Relaxed structures: GeSi2N4

Biaxial strain was applied to GeSi2N4 in the (100) plane. Positive strain is tensile. Indices refer to the conventional cell of the ordered crystal (Pm). On the hexagonal axes of the simpler crystal in which Si and Ge aren't told apart, (100) is of the type {10-10}. The atoms and the rest of the lattice relaxed, so that the only stress is the imposed one.

GeSi2N4 (Pm), relaxed in LDA (VASP):
{"group": "Pm", "cell": {"a": 7.699, "b": 2.952, "c": 7.727, "beta": 119.68}, "sites": [["Ge", "1a", 0.1696, 0, 0.7685], ["Ge", "1a", 0.5982, 0, 0.8288], ["N", "1a", 0.3301, 0, 0.6581], ["N", "1a", 0.3398, 0, 0.0395], ["N", "1a", 0.6929, 0, 0.6536], ["N", "1a", 0.9725, 0, 0.3063], ["N", "1b", 0.0162, 0.5, 0.6988], ["N", "1b", 0.2975, 0.5, 0.3266], ["N", "1b", 0.6668, 0.5, 0.3316], ["N", "1b", 0.6841, 0.5, 0.9833], ["Si", "1a", 0.2315, 0, 0.4028], ["Si", "1b", 0.4097, 0.5, 0.1775], ["Si", "1b", 0.7601, 0.5, 0.5851], ["Si", "1b", 0.8311, 0.5, 0.2395]]}

GeSi2N4 (Pm), -1.2% biaxial strain in the (100) plane, relaxed in LDA (VASP):
{"group": "Pm", "cell": {"a": 7.635, "b": 2.916, "c": 7.731, "beta": 119.14}, "sites": [["Ge", "1a", 0.7693, 0, 0.1683], ["Ge", "1a", 0.8278, 0, 0.5923], ["N", "1a", 0.0387, 0, 0.3452], ["N", "1a", 0.3052, 0, 0.9741], ["N", "1a", 0.6541, 0, 0.6904], ["N", "1a", 0.6568, 0, 0.3274], ["N", "1b", 0.3246, 0.5, 0.2984], ["N", "1b", 0.3328, 0.5, 0.6693], ["N", "1b", 0.7019, 0.5, 0.0144], ["N", "1b", 0.9834, 0.5, 0.6817], ["Si", "1a", 0.4004, 0, 0.2306], ["Si", "1b", 0.1784, 0.5, 0.4151], ["Si", "1b", 0.2391, 0.5, 0.8322], ["Si", "1b", 0.5874, 0.5, 0.7607]]}

GeSi2N4 (Pm), -2.4% biaxial strain in the (100) plane, relaxed in LDA (VASP):
{"group": "Pm", "cell": {"a": 7.542, "b": 2.881, "c": 7.763, "beta": 118.61}, "sites": [["Ge", "1a", 0.7705, 0, 0.167], ["Ge", "1a", 0.8268, 0, 0.5865], ["N", "1a", 0.0376, 0, 0.3506], ["N", "1a", 0.304, 0, 0.9756], ["N", "1a", 0.6544, 0, 0.6876], ["N", "1a", 0.6555, 0, 0.3246], ["N", "1b", 0.3222, 0.5, 0.2992], ["N", "1b", 0.3341, 0.5, 0.6718], ["N", "1b", 0.7058, 0.5, 0.0127], ["N", "1b", 0.9834, 0.5, 0.6797], ["Si", "1a", 0.3978, 0, 0.2296], ["Si", "1b", 0.1794, 0.5, 0.4205], ["Si", "1b", 0.2385, 0.5, 0.8333], ["Si", "1b", 0.5899, 0.5, 0.7612]]}

GeSi2N4 (Pm), -3.6% biaxial strain in the (100) plane, relaxed in LDA (VASP):
{"group": "Pm", "cell": {"a": 7.449, "b": 2.845, "c": 7.795, "beta": 118.09}, "sites": [["Ge", "1a", 0.7722, 0, 0.1658], ["Ge", "1a", 0.8258, 0, 0.5804], ["N", "1a", 0.0365, 0, 0.3561], ["N", "1a", 0.3025, 0, 0.9772], ["N", "1a", 0.654, 0, 0.6841], ["N", "1a", 0.6541, 0, 0.3214], ["N", "1b", 0.3196, 0.5, 0.3], ["N", "1b", 0.3354, 0.5, 0.6747], ["N", "1b", 0.7107, 0.5, 0.0111], ["N", "1b", 0.9833, 0.5, 0.6784], ["Si", "1a", 0.3952, 0, 0.2285], ["Si", "1b", 0.1806, 0.5, 0.4262], ["Si", "1b", 0.2375, 0.5, 0.8344], ["Si", "1b", 0.5925, 0.5, 0.7617]]}

GeSi2N4 (Pm), -3.6% biaxial strain in the (100) plane, other dimensions held, relaxed in LDA (VASP):
{"group": "Pm", "cell": {"a": 7.449, "b": 2.845, "c": 7.632, "beta": 118.78}, "sites": [["Ge", "1a", 0.7676, 0, 0.1632], ["Ge", "1a", 0.8306, 0, 0.5867], ["N", "1a", 0.0336, 0, 0.3536], ["N", "1a", 0.31, 0, 0.9795], ["N", "1a", 0.6489, 0, 0.6777], ["N", "1a", 0.6556, 0, 0.324], ["N", "1b", 0.3181, 0.5, 0.2989], ["N", "1b", 0.3338, 0.5, 0.6725], ["N", "1b", 0.7104, 0.5, 0.0088], ["N", "1b", 0.9862, 0.5, 0.6877], ["Si", "1a", 0.398, 0, 0.2334], ["Si", "1b", 0.1759, 0.5, 0.4211], ["Si", "1b", 0.2426, 0.5, 0.8375], ["Si", "1b", 0.5887, 0.5, 0.7555]]}
